Crystal record: Ca2HgGa2O6 (R-3m)

This crystal was built from Ba2HgB2O6 (R-3m; itself made from Ba2MgB2O6 by substitution) by replacing B by Ga, then replacing Ba by Ca.

PBEsol: plane-wave DFT (VASP), gave the structure
HSE06@PBE: hybrid DFT (GPAW), at the PBEsol geometry
MACE-MPA-0: machine-learned potential, relaxed for itself

Computing times, on virtual CPUs of a shared server
Method | k-points | One run
PBEsol (VASP) | 6×6×6 | not given
HSE06@PBE (GPAW) | 3×3×3 | 3.2 min on 4 CPUs
MACE-MPA-0 | n/a | under 1 s on 1 CPU
One run is the wall time to compute the 11-atom cell from scratch, at fixed geometry with those k-points, plus any analysis of its bands, orbitals and charges, which differs between methods.

A machine-learned potential finds that this structure, once disturbed, distorts and gains at least 330 meV per atom. Spin-orbit coupling is left out of the properties listed below, though the crystal holds Hg.

Property | PBEsol | HSE06@PBE | MACE-MPA-0
Band gap (eV) | 0.63 | 2.13 | n/a
Formation energy (eV/atom) | −1.698 | n/a | −1.790
Volume per atom (Å³) | 16.11 | n/a | 16.92
Harmonic-mean electron mass (m_e) | 0.217 | n/a | n/a

In PBEsol the gap is direct; the valence edge is mainly O p.

At 0 K, MACE-MPA-0 finds it unstable, with imaginary vibration at the zone centre (down to 201i cm⁻¹).

data_Ca2HgGa2O6
_symmetry_space_group_name_H-M 'R-3m'
_symmetry_Int_Tables_number 166
_cell_length_a 5.826
_cell_length_b 5.826
_cell_length_c 18.088
_cell_angle_alpha 90
_cell_angle_beta 90
_cell_angle_gamma 120
loop_
_atom_site_label
_atom_site_fract_x
_atom_site_fract_y
_atom_site_fract_z
Ga1 0 0 0.4225
O1 0.1584 0.3169 0.0961
Ca1 0 0 0.1843
Hg1 0 0 0

Ca has 3 O at 2.26 Å; Ga has 3 O at 1.77 Å; Hg has 6 O at 2.36 Å.